Crystal record: BiNbTe2 (P-3m1)

This crystal was derived from ScNbTe2 (P-3m1; itself made from ZrTe by substitution) by replacing Sc by Bi.

How was it computed?
We optimised the atoms and lattice with plane-wave PBE in GPAW, keeping the symmetry. For comparison we relaxed it with the machine-learned potential PET-OMAD-S.

Computing times, on virtual CPUs of a shared server
Method | k-points | One run
PBE (GPAW) | 12×12×5 | 2.2 min on 2 CPUs
r2SCAN (VASP) | 12×12×5 | not given
PET-OMAD-S | n/a | under 1 s on 1 CPU
One run is the wall time to compute the 4-atom cell from scratch, at fixed geometry with those k-points, plus any analysis of its bands, orbitals and charges, which differs between methods.

The cell's proportions changed by 37% as it relaxed. A machine-learned potential finds that this structure, once disturbed, distorts and gains at least 151 meV per atom. The density of states is a broadened average over interpolated bands, and can be 20% or more from the value at the Fermi level itself. The Fermi velocity is from interpolated bands, which at times puts it 10 to 20% too low.

What does the calculation predict?
Method | Formation energy (eV/atom) | Volume per atom (Å³) | Density of states at E_F (states/eV per atom) | Mean Fermi velocity (10⁵ m/s)
PBE | −0.144 | 28.08 | 0.94 | 3.3
PET-OMAD-S | −0.194 | 26.54 | n/a | n/a

It has no band gap in PBE, and the states at the Fermi level are mainly Nb d and Bi p.

What is known of its stability?
At 0 K, PET-OMAD-S finds almost no stiffness against one strain.

Where are the atoms?
The crystal is trigonal (P-3m1). Its primitive cell in extended XYZ format, in Å:
4
Lattice="3.5786 0 0 -1.7893 3.0992 0 0 0 10.128" pbc="T T T"
Bi 0 0 5.064
Nb 0 0 0
Te 0 2.066 1.891
Te 1.789 1.033 8.237